Relaxed structures: CdIn2O4

In CdIn2O4, one In atom in 8 was replaced by Mo, Sb or Bi. All runs used one cell of 28 atoms, in which the atoms and the lattice relaxed.

Mo substituting for In in CdIn2O4 (Fd-3m), 1 in 8, spin-polarized, relaxed in r2SCAN:
{"group": "P2/m", "cell": {"a": 6.493, "b": 6.493, "c": 9.205, "beta": 90.06}, "sites": [["Cd", "2m", 0.2506, 0, 0.6271], ["Cd", "2n", 0.253, 0.5, 0.8758], ["In", "1a", 0, 0, 0], ["In", "1f", 0, 0.5, 0.5], ["In", "1h", 0.5, 0.5, 0.5], ["In", "4o", 0.2504, 0.2499, 0.2502], ["Mo", "1d", 0.5, 0, 0], ["O", "2m", 0.0265, 0, 0.2354], ["O", "2m", 0.475, 0, 0.2305], ["O", "2n", 0.0255, 0.5, 0.2613], ["O", "2n", 0.4734, 0.5, 0.2634], ["O", "4o", 0.2501, 0.2752, 0.4869], ["O", "4o", 0.2583, 0.2186, 0.0123]]}

Mo substituting for In in CdIn2O4 (Fd-3m), 1 in 8, spin-polarized, relaxed in PBEsol:
{"group": "P2/m", "cell": {"a": 6.49, "b": 6.494, "c": 9.198, "beta": 90.03}, "sites": [["Cd", "2m", 0.2512, 0, 0.6273], ["Cd", "2n", 0.2464, 0.5, 0.8751], ["In", "1d", 0.5, 0, 0], ["In", "1f", 0, 0.5, 0.5], ["In", "1h", 0.5, 0.5, 0.5], ["In", "4o", 0.249, 0.2503, 0.2503], ["Mo", "1a", 0, 0, 0], ["O", "2m", 0.019, 0, 0.224], ["O", "2m", 0.4714, 0, 0.2345], ["O", "2n", 0.0266, 0.5, 0.2626], ["O", "2n", 0.4747, 0.5, 0.2593], ["O", "4o", 0.2347, 0.2156, 0.0098], ["O", "4o", 0.2497, 0.274, 0.4871]]}

Mo substituting for In in CdIn2O4 (Fd-3m), 1 in 8, spin-polarized, relaxed in HSE06:
{"group": "P2/m", "cell": {"a": 6.484, "b": 6.485, "c": 9.191, "beta": 90.02}, "sites": [["Cd", "2m", 0.2496, 0, 0.8729], ["Cd", "2n", 0.2471, 0.5, 0.6243], ["In", "1b", 0, 0.5, 0], ["In", "1e", 0.5, 0.5, 0], ["In", "1g", 0.5, 0, 0.5], ["In", "4o", 0.2493, 0.2499, 0.2499], ["Mo", "1c", 0, 0, 0.5], ["O", "2m", 0.025, 0, 0.2696], ["O", "2m", 0.4729, 0, 0.2647], ["O", "2n", 0.0268, 0.5, 0.2365], ["O", "2n", 0.4739, 0.5, 0.2388], ["O", "4o", 0.2415, 0.2181, 0.4877], ["O", "4o", 0.25, 0.2756, 0.0133]]}

Sb substituting for In in CdIn2O4 (Fd-3m), 1 in 8, relaxed in r2SCAN:
{"group": "P2/m", "cell": {"a": 6.564, "b": 6.532, "c": 9.244, "beta": 90.42}, "sites": [["Cd", "2m", 0.2497, 0, 0.6238], ["Cd", "2n", 0.2527, 0.5, 0.8726], ["In", "1a", 0, 0, 0], ["In", "1f", 0, 0.5, 0.5], ["In", "1h", 0.5, 0.5, 0.5], ["In", "4o", 0.245, 0.2513, 0.2533], ["O", "2m", 0.0244, 0, 0.2366], ["O", "2m", 0.4686, 0, 0.2414], ["O", "2n", 0.0239, 0.5, 0.2647], ["O", "2n", 0.4703, 0.5, 0.2634], ["O", "4o", 0.2456, 0.2266, 0.0156], ["O", "4o", 0.2495, 0.2778, 0.488], ["Sb", "1d", 0.5, 0, 0]]}

Sb substituting for In in CdIn2O4 (Fd-3m), 1 in 8, relaxed in PBEsol:
{"group": "P2/m", "cell": {"a": 6.553, "b": 6.529, "c": 9.229, "beta": 90.31}, "sites": [["Cd", "2m", 0.2491, 0, 0.624], ["Cd", "2n", 0.2527, 0.5, 0.8723], ["In", "1a", 0, 0, 0], ["In", "1f", 0, 0.5, 0.5], ["In", "1h", 0.5, 0.5, 0.5], ["In", "4o", 0.2456, 0.2513, 0.2532], ["O", "2m", 0.0247, 0, 0.2366], ["O", "2m", 0.4714, 0, 0.2397], ["O", "2n", 0.0236, 0.5, 0.2637], ["O", "2n", 0.471, 0.5, 0.263], ["O", "4o", 0.2479, 0.2261, 0.0143], ["O", "4o", 0.2496, 0.2768, 0.4883], ["Sb", "1d", 0.5, 0, 0]]}

Sb substituting for In in CdIn2O4 (Fd-3m), 1 in 8, relaxed in HSE06:
{"group": "P2/m", "cell": {"a": 6.554, "b": 6.525, "c": 9.237, "beta": 90.39}, "sites": [["Cd", "2m", 0.2501, 0, 0.6234], ["Cd", "2n", 0.2516, 0.5, 0.8728], ["In", "1a", 0, 0, 0], ["In", "1f", 0, 0.5, 0.5], ["In", "1h", 0.5, 0.5, 0.5], ["In", "4o", 0.2452, 0.2512, 0.2532], ["O", "2m", 0.0245, 0, 0.2367], ["O", "2m", 0.4681, 0, 0.2423], ["O", "2n", 0.0244, 0.5, 0.2653], ["O", "2n", 0.4705, 0.5, 0.2636], ["O", "4o", 0.2445, 0.2269, 0.0159], ["O", "4o", 0.2495, 0.2781, 0.4877], ["Sb", "1d", 0.5, 0, 0]]}

Bi substituting for In in CdIn2O4 (Fd-3m), 1 in 8, relaxed in r2SCAN:
{"group": "P2/m", "cell": {"a": 6.594, "b": 6.536, "c": 9.267, "beta": 90.76}, "sites": [["Bi", "1d", 0.5, 0, 0], ["Cd", "2m", 0.2506, 0, 0.6217], ["Cd", "2n", 0.2514, 0.5, 0.8716], ["In", "1a", 0, 0, 0], ["In", "1f", 0, 0.5, 0.5], ["In", "1h", 0.5, 0.5, 0.5], ["In", "4o", 0.2422, 0.2515, 0.2544], ["O", "2m", 0.021, 0, 0.2376], ["O", "2m", 0.4625, 0, 0.2517], ["O", "2n", 0.0225, 0.5, 0.2669], ["O", "2n", 0.4698, 0.5, 0.2632], ["O", "4o", 0.2349, 0.2339, 0.0184], ["O", "4o", 0.2492, 0.2791, 0.4885]]}

Bi substituting for In in CdIn2O4 (Fd-3m), 1 in 8, relaxed in PBEsol:
{"group": "P2/m", "cell": {"a": 6.582, "b": 6.532, "c": 9.254, "beta": 90.65}, "sites": [["Bi", "1d", 0.5, 0, 0], ["Cd", "2m", 0.2502, 0, 0.6217], ["Cd", "2n", 0.2511, 0.5, 0.8716], ["In", "1a", 0, 0, 0], ["In", "1f", 0, 0.5, 0.5], ["In", "1h", 0.5, 0.5, 0.5], ["In", "4o", 0.2428, 0.2515, 0.2543], ["O", "2m", 0.021, 0, 0.2378], ["O", "2m", 0.4644, 0, 0.2512], ["O", "2n", 0.0222, 0.5, 0.2662], ["O", "2n", 0.4708, 0.5, 0.2628], ["O", "4o", 0.2358, 0.2342, 0.0176], ["O", "4o", 0.2493, 0.2783, 0.4888]]}

Bi substituting for In in CdIn2O4 (Fd-3m), 1 in 8, relaxed in HSE06:
{"group": "P2/m", "cell": {"a": 6.584, "b": 6.53, "c": 9.258, "beta": 90.7}, "sites": [["Bi", "1d", 0.5, 0, 0], ["Cd", "2m", 0.2508, 0, 0.6214], ["Cd", "2n", 0.2501, 0.5, 0.8721], ["In", "1a", 0, 0, 0], ["In", "1f", 0, 0.5, 0.5], ["In", "1h", 0.5, 0.5, 0.5], ["In", "4o", 0.2427, 0.2515, 0.2543], ["O", "2m", 0.0215, 0, 0.2376], ["O", "2m", 0.4627, 0, 0.2513], ["O", "2n", 0.0232, 0.5, 0.2671], ["O", "2n", 0.4701, 0.5, 0.2634], ["O", "4o", 0.2352, 0.2333, 0.0184], ["O", "4o", 0.2492, 0.2793, 0.4882]]}
